Tetragonal ZnPbAs2 from first principles

ZnPbAs2 was derived from ZnGeAs2 (I-42d) by replacing Ge by Pb.

The DFT code relaxed the cell in r2SCAN, with the DFT code's soft PAW datasets, plane waves to 500 eV, Gaussian smearing of 0.1 eV. A copy was also relaxed with PBEsol.

Computing times, on virtual CPUs of a shared AMD EPYC server
Method | k-points | One run
r2SCAN | 9×9×9 | 2.4 min on 1 CPU
PBEsol | 9×9×9 | 88 s on 1 CPU
HSE06 | 9×9×9 | 85 s on 16 CPUs
One run is the wall time to compute the 8-atom cell from scratch, at fixed geometry with those k-points, plus any analysis of its bands, orbitals and charges, which differs between methods.

For the thermal conductivity, force constants were fitted to randomly displaced supercells, with k-meshes of their own, for the phonons' Boltzmann equation with three-phonon, four-phonon and isotope scattering. The crystal is perfect, ordered and at its 0 K volume, and conduction and scattering by electrons are left out. With r2SCAN or PBEsol, half of about 90 measured crystals came within a fifth and nine in ten within a factor of 2, not counting the softest and most anharmonic, for which no value is given. Where a gap was too narrow for Born charges, long-range dipole forces are left out, which in tests changed a value by up to about 10%. A learned potential lacks long-range dipole forces, and is typically 10 to 25% from DFT.

The crystal is tetragonal (I-42d). Its primitive cell in JSON:
{"lattice_angstrom": [[-2.9747, 2.9747, 6.0253], [2.9747, -2.9747, 6.0253], [2.9747, 2.9747, -6.0253]], "species": ["Zn", "Zn", "Pb", "Pb", "As", "As", "As", "As"], "fractional": [[0.75, 0.25, 0.5], [0.0, 0.0, 0.0], [0.25, 0.75, 0.5], [0.5, 0.5, 0.0], [0.6622, 0.625, 0.5372], [0.375, 0.9122, 0.0372], [0.0878, 0.125, 0.4628], [0.875, 0.3378, 0.9628]]}

Formation energy (eV/atom): r2SCAN gives −0.131, PBEsol gives 0.012
Volume per atom (Å³): r2SCAN gives 26.66, PBEsol gives 26.30
Mean lattice thermal conductivity at 300 K (W/(m K)): r2SCAN gives 9.0, PBEsol gives 7.6
Bulk modulus (GPa): PBEsol gives 55

It has no band gap in r2SCAN, and the states at the Fermi level are mainly As p. It has none in HSE06 either.

At 0 K, r2SCAN finds no imaginary vibration at the zone centre.